Relaxed structures: MgCdZn2O4

Biaxial strain was applied to MgCdZn2O4 in the (001) plane. Positive strain is tensile. Indices refer to the conventional cell of the ordered crystal (Amm2). The atoms and the rest of the lattice relaxed, so that the only stress is the imposed one.

MgCdZn2O4 (Amm2), -2.4% biaxial strain in the (001) plane, relaxed in PBE (VASP):
{"group": "Amm2", "cell": {"a": 3.274, "b": 7.802, "c": 8.568}, "sites": [["Cd", "2b", 0.5, 0, 0.1801], ["Mg", "2b", 0.5, 0, 0.8163], ["O", "2a", 0, 0, 0.3419], ["O", "2a", 0, 0, 0.685], ["O", "4e", 0.5, 0.1855, 0.9805], ["Zn", "4d", 0, 0.1779, 0.5078]]}

MgCdZn2O4 (Amm2), -1.2% biaxial strain in the (001) plane, relaxed in PBE (VASP):
{"group": "Amm2", "cell": {"a": 3.314, "b": 7.898, "c": 8.467}, "sites": [["Cd", "2b", 0.5, 0, 0.1806], ["Mg", "2b", 0.5, 0, 0.816], ["O", "2a", 0, 0, 0.3418], ["O", "2a", 0, 0, 0.6855], ["O", "4e", 0.5, 0.1867, 0.9805], ["Zn", "4d", 0, 0.1787, 0.5075]]}

MgCdZn2O4 (Amm2), +1.2% biaxial strain in the (001) plane, relaxed in PBE (VASP):
{"group": "Amm2", "cell": {"a": 3.395, "b": 8.09, "c": 8.272}, "sites": [["Cd", "2b", 0.5, 0, 0.1817], ["Mg", "2b", 0.5, 0, 0.8154], ["O", "2a", 0, 0, 0.3413], ["O", "2a", 0, 0, 0.6867], ["O", "4e", 0.5, 0.1892, 0.9806], ["Zn", "4d", 0, 0.1798, 0.5069]]}

MgCdZn2O4 (Amm2), +2.4% biaxial strain in the (001) plane, relaxed in PBE (VASP):
{"group": "Amm2", "cell": {"a": 3.435, "b": 8.186, "c": 8.177}, "sites": [["Cd", "2b", 0.5, 0, 0.1822], ["Mg", "2b", 0.5, 0, 0.815], ["O", "2a", 0, 0, 0.3408], ["O", "2a", 0, 0, 0.6875], ["O", "4e", 0.5, 0.1904, 0.9806], ["Zn", "4d", 0, 0.1801, 0.5066]]}

MgCdZn2O4 (Amm2), +2.4% biaxial strain in the (001) plane, other dimensions held, relaxed in PBE (VASP):
{"group": "Amm2", "cell": {"a": 3.435, "b": 8.186, "c": 8.369}, "sites": [["Cd", "2b", 0.5, 0, 0.182], ["Mg", "2b", 0.5, 0, 0.8156], ["O", "2a", 0, 0, 0.341], ["O", "2a", 0, 0, 0.6862], ["O", "4e", 0.5, 0.1889, 0.9817], ["Zn", "4d", 0, 0.1791, 0.5058]]}
